Trigonal Co3Nb4O12F2 from first principles

The starting structure is that of Ca3Ta4O12F2 (R-3m), with Ca replaced by Co, and Ta replaced by Nb.

Method
VASP relaxed the atoms and the lattice in PBE+U, with PBE PAW potentials (O, F, Co, Nb_pv), a 520 eV cutoff, Gaussian smearing of 0.05 eV, U = 3.32 eV on Co d and 4×4×4 k-points along the computed cell's own vectors. r2SCAN was run once at that geometry, with no U, from the same starting spins. The spins are collinear and spin–orbit coupling is left out, so no moment has an orbital part. An atom's moment is the part within a sphere round it, so the atoms' moments needn't add up to the cell's. In a test, such moments on V to Ni lay typically 0.2 to 0.4 μB from measured ordered moments. In a test, a search of spin orders like the one below ended with antiparallel spins for three in four known antiferromagnets, and with parallel ones for seven in eight ferromagnets.

Computing times, on virtual CPUs of a shared Intel Xeon server
Method | k-points | Work | Runs | Total CPU time
PBE+U (VASP) | 4×4×4 | 1 cell of 21 atoms, relaxed | 5 | 5.8 h
r2SCAN (VASP) | 4×4×4 | 1 cell of 21 atoms, fixed geometry | 1 | 2.9 h
A total includes any relaxation, mostly from another method's geometry, and further runs for band edges, spin states, other properties or references, whose cells and meshes can differ.

A machine-learned potential finds that the relaxed structure, once disturbed, distorts and gains about 112 meV per atom or more. The PBE+U formation energy is against the pure elements, each relaxed by the same method but with no U on Co. It includes the fitted corrections of Wang et al. (2021) that the Materials Project uses: −0.687 eV for each O, −0.462 eV for each F and −1.638 eV for each Co. In a test on known compounds, such values lay typically 0.05 eV per atom from measured enthalpies, and over 0.18 in one case of ten. It doesn't show whether the crystal is stable against other compounds.

Results
Property | Method and value
Net spin moment of the 21-atom cell | PBE+U gives 3.00 μB, r2SCAN gives 3.00 μB
Formation energy | PBE+U gives −2.419 eV/atom
Volume | PBE+U gives 13.22 Å³ per atom

In PBE+U the state given has antiparallel spins that don't cancel, and a gap at the computed k-points. Its spins started with sizes of 4 μB on Co. The crystal was first relaxed from a start with parallel spins, and one other pattern of signs was then tried at that geometry. That lay 2 meV per atom of Co below the first state, so it was relaxed in its turn and is the one given. The first had parallel spins, with a net moment of 9.00 μB for this cell. So small a difference leaves the true order open. The relaxation kept the symmetry of the atoms and their starting spins. Any distortions of under 0.02 Å were then averaged out.

Structure
The crystal is trigonal (R-3m). Its 21-atom cell in JSON:
{"lattice_angstrom": [[3.6658, 2.1165, 5.9633], [-3.6658, 2.1165, 5.9633], [0.0, -4.233, 5.9633]], "species": ["O", "O", "O", "O", "O", "O", "O", "O", "O", "O", "O", "O", "F", "F", "Co", "Co", "Co", "Nb", "Nb", "Nb", "Nb"], "fractional": [[0.9377, 0.3225, 0.3225], [0.3267, 0.9212, 0.9212], [0.3225, 0.3225, 0.9377], [0.9212, 0.9212, 0.3267], [0.9212, 0.3267, 0.9212], [0.3225, 0.9377, 0.3225], [0.0623, 0.6775, 0.6775], [0.6733, 0.0788, 0.0788], [0.6775, 0.6775, 0.0623], [0.0788, 0.0788, 0.6733], [0.0788, 0.6733, 0.0788], [0.6775, 0.0623, 0.6775], [0.3526, 0.3526, 0.3526], [0.6474, 0.6474, 0.6474], [0.0, 0.5, 0.5], [0.5, 0.5, 0.0], [0.5, 0.0, 0.5], [0.0, 0.0, 0.0], [0.5, 0.0, 0.0], [0.0, 0.0, 0.5], [0.0, 0.5, 0.0]]}

Spin moments in μB, in the same order of atoms:
PBE+U: 0.02 0.00 0.02 0.00 0.03 −0.02 0.02 0.00 0.02 0.00 0.03 −0.02 0.02 0.02 2.79 2.79 −2.78 0.01 0.00 0.00 0.01
r2SCAN: 0.02 0.00 0.02 0.00 0.04 −0.02 0.02 0.00 0.02 0.00 0.04 −0.02 0.02 0.02 2.76 2.76 −2.76 0.00 0.00 0.00 0.01